Monoclinic TiV3Co4Si4 from first principles

The starting structure is that of VCoSi (Pnma), with 1/4 of the V replaced by Ti in one ordered arrangement.

How was it computed?
The geometry is from PBEsol (VASP, 500 eV cutoff) under symmetry constraints. Values from the machine-learned potential PET-OMat-S follow a separate relaxation.

Computing times, on virtual CPUs of a shared server
Method | k-points | One run
PBEsol (VASP) | 5×8×4 | 3.4 min on 2 CPUs
revTPSS (VASP) | 5×8×4 | 7.8 min on 6 CPUs
PET-OMat-S | n/a | under 1 s on 1 CPU
One run is the wall time to compute the 12-atom cell from scratch, at fixed geometry with those k-points, plus any analysis of its bands, orbitals and charges, which differs between methods.

The density of states is a broadened average over interpolated bands, and can be 20% or more from the value at the Fermi level itself. The properties listed below are for a state with no moment on Co. The k-mesh alone can make changes of about 3% in the density of states, so its trend here is hardly resolved.

Where are the atoms?
The crystal is monoclinic, Pm (No. 6), with a = 5.929 Å, b = 3.557 Å, c = 6.773 Å, β = 90.4°. Its sites are Si 1a (0.768, 0, 0.377), 1a (0.269, 0, 0.127), 1b (0.239, 1/2, 0.617), 1b (0.726, 1/2, 0.880); Ti 1a (0.023, 0, 0.817); V 1b (0.479, 1/2, 0.319), 1b (0.976, 1/2, 0.184), 1a (0.525, 0, 0.678); Co 1a (0.641, 0, 0.061), 1a (0.144, 0, 0.438), 1b (0.857, 1/2, 0.562), 1b (0.354, 1/2, 0.940).

What is known of its stability?
At 0 K, PET-OMat-S finds no imaginary vibration in a supercell of 24 atoms.

What does the calculation predict?
Property | PBEsol | PET-OMat-S
Formation energy (eV/atom) | −0.720 | −0.650
Volume per atom (Å³) | 11.90 | 12.29
Bulk modulus (GPa) | n/a | 195
Density of states within 0.4 eV of E_F (states/eV per atom) | 0.76 | n/a

It has no band gap in PBEsol, and the states at the Fermi level are mainly Co d and V d.